Relaxed structures: Zr3Ti4N7

A uniaxial stress strained Zr3Ti4N7 along [001]. Positive strain is tensile. Indices refer to the conventional cell of the ordered crystal (C2/m). On the cubic axes of the simpler crystal in which Ti and Zr aren't told apart, [001] is of the type <411>. The atoms and the rest of the lattice relaxed, so that the only stress is the imposed one.

Zr3Ti4N7 (C2/m), -1.6% uniaxial strain along [001], relaxed in PBEsol:
{"group": "C2/m", "cell": {"a": 10.294, "b": 3.098, "c": 9.137, "beta": 96.02}, "sites": [["N", "2b", 0, 0.5, 0], ["N", "4i", 0.0728, 0, 0.2869], ["N", "4i", 0.1493, 0.5, 0.5738], ["N", "4i", 0.2077, 0, 0.8457], ["Ti", "4i", 0.0734, 0.5, 0.7822], ["Ti", "4i", 0.2174, 0.5, 0.3609], ["Zr", "2c", 0, 0, 0.5], ["Zr", "4i", 0.1439, 0, 0.0747]]}

Zr3Ti4N7 (C2/m), -0.8% uniaxial strain along [001], relaxed in PBEsol:
{"group": "C2/m", "cell": {"a": 10.27, "b": 3.093, "c": 9.211, "beta": 95.89}, "sites": [["N", "2b", 0, 0.5, 0], ["N", "4i", 0.0727, 0, 0.287], ["N", "4i", 0.1494, 0.5, 0.5739], ["N", "4i", 0.2075, 0, 0.8458], ["Ti", "4i", 0.0734, 0.5, 0.7819], ["Ti", "4i", 0.2173, 0.5, 0.3605], ["Zr", "2c", 0, 0, 0.5], ["Zr", "4i", 0.1438, 0, 0.075]]}

Zr3Ti4N7 (C2/m), +0.8% uniaxial strain along [001], relaxed in PBEsol:
{"group": "C2/m", "cell": {"a": 10.226, "b": 3.084, "c": 9.359, "beta": 95.7}, "sites": [["N", "2b", 0, 0.5, 0], ["N", "4i", 0.0726, 0, 0.2872], ["N", "4i", 0.1497, 0.5, 0.5741], ["N", "4i", 0.2071, 0, 0.846], ["Ti", "4i", 0.0735, 0.5, 0.781], ["Ti", "4i", 0.2172, 0.5, 0.3596], ["Zr", "2c", 0, 0, 0.5], ["Zr", "4i", 0.1436, 0, 0.0757]]}

Zr3Ti4N7 (C2/m), +1.6% uniaxial strain along [001], relaxed in PBEsol:
{"group": "C2/m", "cell": {"a": 10.204, "b": 3.079, "c": 9.434, "beta": 95.63}, "sites": [["N", "2b", 0, 0.5, 0], ["N", "4i", 0.0726, 0, 0.2874], ["N", "4i", 0.1499, 0.5, 0.5742], ["N", "4i", 0.2069, 0, 0.846], ["Ti", "4i", 0.0736, 0.5, 0.7804], ["Ti", "4i", 0.2171, 0.5, 0.3591], ["Zr", "2c", 0, 0, 0.5], ["Zr", "4i", 0.1435, 0, 0.0762]]}

Zr3Ti4N7 (C2/m), +1.6% uniaxial strain along [001], other dimensions held, relaxed in PBEsol:
{"group": "C2/m", "cell": {"a": 10.25, "b": 3.088, "c": 9.434, "beta": 95.87}, "sites": [["N", "2b", 0, 0.5, 0], ["N", "4i", 0.0725, 0, 0.2873], ["N", "4i", 0.1498, 0.5, 0.5741], ["N", "4i", 0.2071, 0, 0.8462], ["Ti", "4i", 0.0739, 0.5, 0.7804], ["Ti", "4i", 0.2172, 0.5, 0.3594], ["Zr", "2c", 0, 0, 0.5], ["Zr", "4i", 0.1435, 0, 0.0762]]}
